Relaxed structures: Cd2HgZnTe4

In Cd2HgZnTe4, every Te atom was replaced by S or Se. Each began in the structure of Cd2HgZnTe4, and the atoms and the lattice relaxed within its symmetry.

Cd2HgZnTe4 (Pm), relaxed in r2SCAN (VASP):
{"group": "Pm", "cell": {"a": 7.483, "b": 4.548, "c": 7.893, "beta": 90.03}, "sites": [["Cd", "1a", 0.0014, 0, 0.3357], ["Cd", "1a", 0.495, 0, 0.6724], ["Hg", "1b", 0.4987, 0.5, 0.159], ["Te", "1a", 0.1157, 0, 0.6819], ["Te", "1a", 0.6223, 0, 0.3359], ["Te", "1b", 0.1195, 0.5, 0.1517], ["Te", "1b", 0.6457, 0.5, 0.8296], ["Zn", "1b", 0.0017, 0.5, 0.8338]]}

Cd2HgZnTe4 (Pm), relaxed in PBEsol (VASP):
{"group": "Pm", "cell": {"a": 7.412, "b": 4.512, "c": 7.812, "beta": 90.03}, "sites": [["Cd", "1a", 0.0018, 0, 0.3357], ["Cd", "1a", 0.4946, 0, 0.6723], ["Hg", "1b", 0.4992, 0.5, 0.1595], ["Te", "1a", 0.1154, 0, 0.682], ["Te", "1a", 0.6227, 0, 0.3359], ["Te", "1b", 0.1198, 0.5, 0.1522], ["Te", "1b", 0.6449, 0.5, 0.8292], ["Zn", "1b", 0.0015, 0.5, 0.8334]]}

Cd2HgZnS4 (Pm), relaxed in r2SCAN (VASP):
{"group": "Pm", "cell": {"a": 6.675, "b": 4.064, "c": 7.087, "beta": 90.05}, "sites": [["Cd", "1a", 0.003, 0, 0.6638], ["Cd", "1a", 0.4946, 0, 0.3249], ["Hg", "1b", 0.4987, 0.5, 0.8425], ["S", "1a", 0.1129, 0, 0.3153], ["S", "1a", 0.6221, 0, 0.6607], ["S", "1b", 0.1157, 0.5, 0.8538], ["S", "1b", 0.6512, 0.5, 0.1716], ["Zn", "1b", 0.0019, 0.5, 0.1674]]}

Cd2HgZnS4 (Pm), relaxed in PBEsol (VASP):
{"group": "Pm", "cell": {"a": 6.624, "b": 4.035, "c": 7.025, "beta": 90.05}, "sites": [["Cd", "1a", 0.003, 0, 0.6632], ["Cd", "1a", 0.4942, 0, 0.3258], ["Hg", "1b", 0.4991, 0.5, 0.8429], ["S", "1a", 0.1129, 0, 0.315], ["S", "1a", 0.6223, 0, 0.6616], ["S", "1b", 0.1162, 0.5, 0.8524], ["S", "1b", 0.6503, 0.5, 0.1723], ["Zn", "1b", 0.002, 0.5, 0.1667]]}

Cd2HgZnS4 (Pm), relaxed in LDA (CP2K):
{"group": "Pm", "cell": {"a": 6.585, "b": 3.999, "c": 6.968, "beta": 90.06}, "sites": [["Cd", "1a", 0.0023, 0, 0.6629], ["Cd", "1a", 0.4937, 0, 0.3257], ["Hg", "1b", 0.4985, 0.5, 0.8437], ["S", "1a", 0.1123, 0, 0.3136], ["S", "1a", 0.6217, 0, 0.6624], ["S", "1b", 0.1171, 0.5, 0.8532], ["S", "1b", 0.6519, 0.5, 0.1718], ["Zn", "1b", 0.0025, 0.5, 0.1665]]}

Cd2HgZnSe4 (Pm), relaxed in PBEsol (VASP):
{"group": "Pm", "cell": {"a": 6.933, "b": 4.227, "c": 7.334, "beta": 90.0}, "sites": [["Cd", "1a", 0.5063, 0, 0.6735], ["Cd", "1a", 0.9977, 0, 0.3364], ["Hg", "1b", 0.5001, 0.5, 0.1574], ["Se", "1a", 0.3776, 0, 0.3377], ["Se", "1a", 0.8866, 0, 0.6841], ["Se", "1b", 0.3517, 0.5, 0.827], ["Se", "1b", 0.8826, 0.5, 0.15], ["Zn", "1b", 0.9975, 0.5, 0.8338]]}

Cd2HgZnSe4 (Pm), relaxed in LDA (CP2K):
{"group": "Pm", "cell": {"a": 6.88, "b": 4.184, "c": 7.264, "beta": 90.01}, "sites": [["Cd", "1a", 0.0024, 0, 0.6631], ["Cd", "1a", 0.4936, 0, 0.3267], ["Hg", "1b", 0.4989, 0.5, 0.8426], ["Se", "1a", 0.1136, 0, 0.3153], ["Se", "1a", 0.6228, 0, 0.6627], ["Se", "1b", 0.1176, 0.5, 0.8504], ["Se", "1b", 0.6488, 0.5, 0.1726], ["Zn", "1b", 0.0022, 0.5, 0.1667]]}
